Relaxed structures: BaAu12

In BaAu12, one Au atom in 24 (site 2 of 3) was replaced by Cd or In. All runs used one cell of 26 atoms, in which the atoms and the lattice relaxed.

BaAu12 (C2/m), relaxed in r2SCAN:
{"group": "C2/m", "cell": {"a": 11.046, "b": 9.482, "c": 5.715, "beta": 120.96}, "sites": [["Au", "4e", 0.25, 0.25, 0], ["Au", "4f", 0.25, 0.25, 0.5], ["Au", "4g", 0, 0.3515, 0], ["Au", "4h", 0, 0.2215, 0.5], ["Au", "4i", 0.1485, 0.5, 0.6527], ["Au", "4i", 0.2217, 0, 0.7211], ["Ba", "2a", 0, 0, 0]]}

BaAu12 (C2/m), relaxed in HSE06:
{"group": "C2/m", "cell": {"a": 11.081, "b": 9.535, "c": 5.681, "beta": 120.69}, "sites": [["Au", "4e", 0.25, 0.25, 0], ["Au", "4f", 0.25, 0.25, 0.5], ["Au", "4g", 0, 0.352, 0], ["Au", "4h", 0, 0.2233, 0.5], ["Au", "4i", 0.148, 0.5, 0.6522], ["Au", "4i", 0.2233, 0, 0.7228], ["Ba", "2a", 0, 0, 0]]}

Cd substituting for Au (site 2 of 3) in BaAu12 (C2/m), 1 in 24, relaxed in r2SCAN:
26
Lattice="4.7553 4.7547 -2.8327 -4.7553 4.7547 2.8327 4.788 4.7547 8.5533" pbc="T T T"
Au 2.622 4.755 0.027
Au 4.774 6.829 0.01
Au 2.388 7.136 1.42
Cd -1.296 4.755 2.768
Au 0.018 7.436 2.842
Au 4.788 8.096 2.834
Au 2.159 9.509 2.804
Au 1.458 4.755 2.945
Au -2.367 7.129 4.253
Au 7.14 7.131 4.294
Au 2.416 7.165 4.276
Au 2.416 11.854 4.276
Au 2.682 4.755 5.694
Au 0.033 6.168 5.666
Au 4.77 6.87 5.718
Ba 0.029 9.509 5.692
Au 6.155 9.509 5.664
Ba 9.462 9.509 5.723
Au 3.341 9.509 5.754
Au 2.384 7.133 7.127
Au 7.146 7.142 7.146
Au 7.146 11.877 7.146
Au 0.015 7.394 8.551
Au 4.773 8.098 8.559
Au 2.123 9.509 8.58
Au 4.773 10.921 8.559

Cd substituting for Au (site 2 of 3) in BaAu12 (C2/m), 1 in 24, relaxed in PBEsol:
26
Lattice="4.705 4.707 -2.8026 -4.705 4.707 2.8026 4.7284 4.707 8.4476" pbc="T T T"
Au 2.593 4.707 0.017
Au 4.719 6.76 0.007
Au 2.36 7.061 1.405
Cd -1.3 4.707 2.762
Au 0.014 7.361 2.809
Au 4.73 8.017 2.814
Au 2.131 9.414 2.787
Au 1.436 4.707 2.882
Au -2.345 7.06 4.208
Au 2.377 7.082 4.225
Au 7.064 7.059 4.236
Au 2.377 11.746 4.225
Au 2.64 4.707 5.627
Au 0.025 6.104 5.616
Au 4.716 6.797 5.643
Ba 0.022 9.414 5.625
Au 6.083 9.414 5.603
Ba 9.357 9.414 5.645
Au 3.306 9.414 5.664
Au 2.359 7.062 7.039
Au 7.071 7.068 7.05
Au 7.071 11.76 7.05
Au 0.011 7.325 8.445
Au 4.719 8.018 8.442
Au 4.719 10.81 8.442
Au 2.096 9.414 8.462

Cd substituting for Au (site 2 of 3) in BaAu12 (C2/m), 1 in 24, relaxed in HSE06:
26
Lattice="4.7744 4.773 -2.8269 -4.7744 4.773 2.8269 4.807 4.773 8.5355" pbc="T T T"
Au 2.62 4.773 0.02
Au 4.792 6.874 0.008
Au 2.4 7.162 1.42
Cd -1.31 4.773 2.793
Au 0.018 7.446 2.835
Au 4.802 8.129 2.849
Au 2.174 9.546 2.816
Au 1.466 4.773 2.904
Au -2.375 7.157 4.247
Au 2.414 7.177 4.269
Au 7.174 7.157 4.284
Au 2.414 11.915 4.269
Au 2.66 4.773 5.69
Au 0.027 6.19 5.676
Au 4.791 6.914 5.703
Ba 0.029 9.546 5.685
Au 3.359 9.546 5.704
Au 6.181 9.546 5.683
Ba 9.495 9.546 5.704
Au 2.399 7.162 7.111
Au 7.183 7.163 7.127
Au 7.183 11.929 7.127
Au 0.016 7.405 8.53
Au 4.799 8.13 8.53
Au 2.157 9.546 8.546
Au 4.799 10.962 8.53

In substituting for Au (site 2 of 3) in BaAu12 (C2/m), 1 in 24, relaxed in r2SCAN:
26
Lattice="4.7476 4.7782 -2.8113 -4.7476 4.7782 2.8113 4.8245 4.7782 8.5636" pbc="T T T"
Au 2.611 4.778 0.028
Au 4.771 6.797 0.056
Au 2.365 2.439 1.449
Au 2.365 7.118 1.449
In -1.283 4.778 2.636
Au 2.218 9.556 2.758
Ba 4.778 4.778 2.864
Au 0.024 7.537 2.867
Au 4.819 8.132 2.868
Au 1.362 4.778 3.17
Au 2.45 7.23 4.284
Au 7.169 7.162 4.312
Au 2.45 11.883 4.284
Au 6.178 9.556 5.648
Au 2.758 4.778 5.721
Au 0.072 6.203 5.679
Au 4.806 6.894 5.723
Au 3.366 9.556 5.77
Ba 9.487 9.556 5.772
Au 2.421 7.172 7.123
Au 7.197 7.191 7.155
Au 7.197 11.922 7.155
Au 0.058 7.441 8.535
Au 4.816 8.141 8.514
Au 4.816 10.972 8.514
Au 2.127 9.556 8.562

In substituting for Au (site 2 of 3) in BaAu12 (C2/m), 1 in 24, relaxed in PBEsol:
26
Lattice="4.7078 4.7273 -2.7897 -4.7078 4.7273 2.7897 4.7477 4.7273 8.4368" pbc="T T T"
Au 2.582 4.727 0.019
Au 4.724 6.732 0.031
Au 2.348 2.396 1.419
Au 2.348 7.059 1.419
In -1.301 4.727 2.712
Au 0.016 7.45 2.821
Au 4.753 8.049 2.833
Au 2.171 9.455 2.764
Au 1.388 4.727 2.976
Au 2.393 7.128 4.224
Au 7.087 7.087 4.235
Au 2.393 11.781 4.224
Au 2.668 4.727 5.621
Au 0.046 6.132 5.622
Au 4.738 6.815 5.633
Ba 0.028 9.455 5.612
Au 6.093 9.455 5.567
Au 3.322 9.455 5.668
Ba 9.36 9.455 5.653
Au 2.379 7.095 7.025
Au 7.105 7.11 7.037
Au 7.105 11.799 7.037
Au 0.03 7.367 8.423
Au 4.742 8.056 8.39
Au 2.101 9.455 8.443
Au 4.742 10.853 8.39

In substituting for Au (site 2 of 3) in BaAu12 (C2/m), 1 in 24, relaxed in HSE06:
26
Lattice="4.7775 4.7946 -2.8074 -4.7775 4.7946 2.8074 4.8339 4.7946 8.5168" pbc="T T T"
Au 2.619 4.795 0.027
Au 4.803 6.852 0.029
Au 2.4 2.419 1.432
Au 2.4 7.17 1.432
In -1.317 4.795 2.737
Au 0.026 7.532 2.836
Au 2.211 9.589 2.797
Au 4.83 8.164 2.88
Au 1.403 4.795 2.98
Au 2.432 7.216 4.262
Au 2.432 11.962 4.262
Au 2.684 4.795 5.682
Au 0.052 6.22 5.687
Au 4.818 6.929 5.687
Ba 0.038 9.589 5.662
Au 3.378 9.589 5.683
Au 6.197 9.589 5.668
Ba 9.505 9.589 5.711
Au 2.427 7.199 7.09
Au 7.224 7.205 7.11
Au 2.427 11.98 7.09
Au 7.224 11.974 7.11
Au 0.04 7.455 8.495
Au 4.832 8.17 8.468
Au 2.175 9.589 8.515
Au 4.832 11.009 8.468
